Relaxed structures: CaLa2Pt2

Films of CaLa2Pt2 were cut with (100) or (101) faces. Each has the bulk's composition, and bare surfaces. Indices refer to the conventional cell of the ordered crystal (P4/mbm). The in-plane lattice was held at the bulk's, and all atoms relaxed.

The (100) surface of CaLa2Pt2 (P4/mbm), 11.9 Å film, relaxed in r2SCAN:
15
Lattice="8.0394 0 0 0 4.1064 0 0 0 23.4709" pbc="T T F"
La 4.718 2.053 6.46
Pt 2.831 0 7.056
Ca 8 0 7.203
Pt 5.289 0 8.592
La 2.58 2.053 9.227
La 6.784 2.053 10.233
Pt 1.089 0 10.784
Ca 4.02 0 11.735
Pt 6.95 0 12.687
La 1.255 2.053 13.238
La 5.459 2.053 14.244
Pt 2.75 0 14.879
Ca 0.039 0 16.268
Pt 5.209 0 16.415
La 3.322 2.053 17.011

The (100) surface of CaLa2Pt2 (P4/mbm), 11.9 Å film, relaxed in PBEsol:
15
Lattice="7.9357 0 0 0 4.046 0 0 0 23.4709" pbc="T T F"
La 4.697 2.023 6.521
Pt 2.8 0 7.068
Ca 7.899 0 7.366
Pt 5.186 0 8.666
La 2.578 2.023 9.236
La 6.692 2.023 10.3
Pt 1.057 0 10.759
Ca 3.968 0 11.735
Pt 6.878 0 12.712
La 1.244 2.023 13.17
La 5.358 2.023 14.235
Pt 2.75 0 14.805
Ca 0.037 0 16.104
Pt 5.136 0 16.403
La 3.238 2.023 16.95

The (101) surface of CaLa2Pt2 (P4/mbm), 14.4 Å film, relaxed in r2SCAN:
40
Lattice="8.0394 0 0 0 9.0274 0 0 0 26.7693" pbc="T T F"
La 6.806 1.562 6.694
Ca 0.306 7.409 6.755
Pt 3.09 6.44 6.924
Pt 5.377 8.211 7.472
La 1.513 4.008 7.71
Pt 0.98 0.825 8.308
La 5.28 5.128 8.287
Ca 3.858 1.565 8.544
Pt 6.859 2.794 9.232
La 2.691 7.402 9.515
La 6.677 8.67 10.013
Pt 2.857 4.278 10.163
Ca 8.008 5.332 10.642
Pt 5.103 6.263 11.128
La 1.226 1.924 11.234
La 5.212 3.196 11.788
Pt 1.055 7.912 12.052
Ca 3.953 8.892 12.511
Pt 6.856 0.858 12.987
La 2.688 5.522 13.095
La 6.707 6.799 13.674
Pt 2.836 2.435 13.783
Ca 7.973 3.429 14.258
Pt 5.075 4.409 14.717
La 1.192 0.098 14.981
La 5.246 1.37 15.535
Pt 1.083 6.057 15.641
Ca 3.989 6.989 16.127
Pt 6.877 8.043 16.607
La 2.657 3.651 16.756
La 6.71 4.918 17.254
Pt 2.839 0.499 17.538
Ca 7.878 1.729 18.225
Pt 4.999 2.468 18.461
La 1.26 7.193 18.482
La 5.533 8.312 19.059
Pt 1.358 4.11 19.297
Pt 7.11 5.881 19.846
Ca 4.326 4.912 20.014
La 2.786 1.731 20.076

The (101) surface of CaLa2Pt2 (P4/mbm), 14.4 Å film, relaxed in PBEsol:
40
Lattice="7.9357 0 0 0 8.9076 0 0 0 26.7693" pbc="T T F"
La 6.695 1.5 6.772
Ca 0.266 7.263 6.839
Pt 3.04 6.316 6.995
Pt 5.257 8.066 7.566
La 1.469 3.924 7.789
Pt 0.96 0.795 8.381
La 5.216 5.041 8.35
Ca 3.828 1.557 8.662
Pt 6.791 2.728 9.293
La 2.648 7.307 9.547
La 6.603 8.531 10.063
Pt 2.853 4.23 10.209
Ca 7.91 5.251 10.689
Pt 5.019 6.157 11.157
La 1.224 1.897 11.265
La 5.172 3.145 11.828
Pt 1.034 7.815 12.069
Ca 3.916 8.765 12.514
Pt 6.8 0.827 12.99
La 2.656 5.448 13.091
La 6.624 6.709 13.679
Pt 2.833 2.423 13.78
Ca 7.884 3.392 14.255
Pt 5.002 4.343 14.701
La 1.204 0.105 14.941
La 5.192 1.352 15.504
Pt 1.051 6 15.613
Ca 3.942 6.906 16.08
Pt 6.82 7.928 16.56
La 2.635 3.627 16.706
La 6.615 4.85 17.222
Pt 2.823 0.522 17.477
Ca 7.796 1.693 18.107
Pt 4.928 2.454 18.388
La 1.248 7.117 18.419
La 5.437 8.233 18.98
Pt 1.289 4.091 19.204
Pt 7.008 5.841 19.775
Ca 4.234 4.894 19.93
La 2.727 1.75 19.998
